Relaxed structures: GaSb

The crystal structure of GaSb at 2 GPa was changed from R-3m to Pa-3, zinc blende, Cmcm or wurtzite. The composition was held, and the atoms and the lattice relaxed at 2 GPa within each structure's symmetry.

GaSb (R-3m), at 2 GPa, relaxed in LDA (GPAW):
{"group": "R-3m", "cell": {"a": 3.222, "c": 14.453}, "sites": [["Ga", "3b", 0, 0, 0.5], ["Sb", "3a", 0, 0, 0]]}

GaSb (Pa-3), at 2 GPa, relaxed in r2SCAN (our DFT code):
{"group": "Pa-3", "cell": {"a": 7.424}, "sites": [["Ga", "8c", 0.1569, 0.6569, 0.8431], ["Sb", "8c", 0.1397, 0.1397, 0.1397]]}

GaSb (Pa-3), at 2 GPa, relaxed in LDA (CP2K):
{"group": "Pa-3", "cell": {"a": 7.328}, "sites": [["Ga", "8c", 0.1574, 0.6574, 0.8426], ["Sb", "8c", 0.1376, 0.1376, 0.1376]]}

GaSb (F-43m), at 2 GPa, relaxed in r2SCAN (our DFT code):
{"group": "F-43m", "cell": {"a": 6.062}, "sites": [["Ga", "4a", 0, 0, 0], ["Sb", "4d", 0.25, 0.25, 0.75]]}

GaSb (Cmcm), at 2 GPa, relaxed in r2SCAN (our DFT code):
{"group": "Cmcm", "cell": {"a": 5.587, "b": 6.353, "c": 5.184}, "sites": [["Ga", "4c", 0, 0.3727, 0.75], ["Sb", "4c", 0, 0.1877, 0.25]]}

GaSb (Cmcm), at 2 GPa, relaxed in PBEsol (our DFT code):
{"group": "Cmcm", "cell": {"a": 5.584, "b": 6.232, "c": 5.084}, "sites": [["Ga", "4c", 0, 0.3783, 0.75], ["Sb", "4c", 0, 0.1675, 0.25]]}

GaSb (Cmcm), at 2 GPa, relaxed in LDA (CP2K):
{"group": "Cmcm", "cell": {"a": 5.545, "b": 6.22, "c": 5.083}, "sites": [["Ga", "4c", 0, 0.3768, 0.75], ["Sb", "4c", 0, 0.1735, 0.25]]}

GaSb (P63mc), at 2 GPa, relaxed in r2SCAN (our DFT code):
{"group": "P6_3mc", "cell": {"a": 4.271, "c": 7.047}, "sites": [["Ga", "2b", "1/3", "2/3", 0.0007], ["Sb", "2b", "1/3", "2/3", 0.3744]]}

GaSb (P63mc), at 2 GPa, relaxed in LDA (GPAW):
{"group": "P6_3mc", "cell": {"a": 4.215, "c": 6.949}, "sites": [["Ga", "2b", "1/3", "2/3", 0.0006], ["Sb", "2b", "1/3", "2/3", 0.3745]]}
